Relaxed structures: ZnNi3O4

Biaxial strain was applied to ZnNi3O4 in the (0001) plane. Positive strain is tensile. Indices refer to the conventional cell of the ordered crystal (R-3m). On the cubic axes of the simpler crystal in which Zn and Ni aren't told apart, (0001) is of the type {111}. The atoms and the rest of the lattice relaxed, so that the only stress is the imposed one.

ZnNi3O4 (R-3m), -2% biaxial strain in the (0001) plane, spin-polarized, relaxed in PBEsol (VASP):
{"group": "R-3m", "cell": {"a": 5.773, "c": 7.359}, "sites": [["Ni", "9e", 0, 0.5, 0], ["O", "3b", 0, 0, 0.5], ["O", "9d", 0, 0.5, 0.5], ["Zn", "3a", 0, 0, 0]]}

ZnNi3O4 (R-3m), -1% biaxial strain in the (0001) plane, spin-polarized, relaxed in PBEsol (VASP):
{"group": "R-3m", "cell": {"a": 5.832, "c": 7.272}, "sites": [["Ni", "9e", 0, 0.5, 0], ["O", "3b", 0, 0, 0.5], ["O", "9d", 0, 0.5, 0.5], ["Zn", "3a", 0, 0, 0]]}

ZnNi3O4 (R-3m), +1% biaxial strain in the (0001) plane, spin-polarized, relaxed in PBEsol (VASP):
{"group": "R-3m", "cell": {"a": 5.95, "c": 7.099}, "sites": [["Ni", "9e", 0, 0.5, 0], ["O", "3b", 0, 0, 0.5], ["O", "9d", 0, 0.5, 0.5], ["Zn", "3a", 0, 0, 0]]}

ZnNi3O4 (R-3m), +2% biaxial strain in the (0001) plane, spin-polarized, relaxed in PBEsol (VASP):
{"group": "R-3m", "cell": {"a": 6.008, "c": 7.016}, "sites": [["Ni", "9e", 0, 0.5, 0], ["O", "3b", 0, 0, 0.5], ["O", "9d", 0, 0.5, 0.5], ["Zn", "3a", 0, 0, 0]]}

ZnNi3O4 (R-3m), +2% biaxial strain in the (0001) plane, other dimensions held, spin-polarized, relaxed in PBEsol (VASP):
{"group": "R-3m", "cell": {"a": 6.008, "c": 7.185}, "sites": [["Ni", "9e", 0, 0.5, 0], ["O", "3b", 0, 0, 0.5], ["O", "9d", 0, 0.5, 0.5], ["Zn", "3a", 0, 0, 0]]}
